Relaxed structures: HfZr2TiO8

In HfZr2TiO8, every Zr atom was replaced by Ge or W. Each began in the structure of HfZr2TiO8, and the atoms and the lattice relaxed within its symmetry.

HfZr2TiO8 (Imm2), relaxed in r2SCAN:
{"group": "Imm2", "cell": {"a": 6.777, "b": 6.779, "c": 6.353}, "sites": [["Hf", "2b", 0, 0.5, 0.5001], ["O", "4c", 0.1961, 0.5, 0.7481], ["O", "4c", 0.2017, 0.5, 0.2518], ["O", "4d", 0, 0.1896, 0.9846], ["O", "4d", 0, 0.1907, 0.5146], ["Ti", "2a", 0, 0, 0.7509], ["Zr", "2a", 0, 0, 0.2508], ["Zr", "2b", 0, 0.5, 0]]}

HfGe2TiO8 (Imm2), relaxed in r2SCAN:
{"group": "Imm2", "cell": {"a": 6.393, "b": 6.498, "c": 6.025}, "sites": [["Ge", "2a", 0, 0, 0.2556], ["Ge", "2b", 0, 0.5, 0.002], ["Hf", "2b", 0, 0.5, 0.4994], ["O", "4c", 0.1981, 0.5, 0.2281], ["O", "4c", 0.199, 0.5, 0.769], ["O", "4d", 0, 0.1873, 0.492], ["O", "4d", 0, 0.1912, 0.0086], ["Ti", "2a", 0, 0, 0.7477]]}
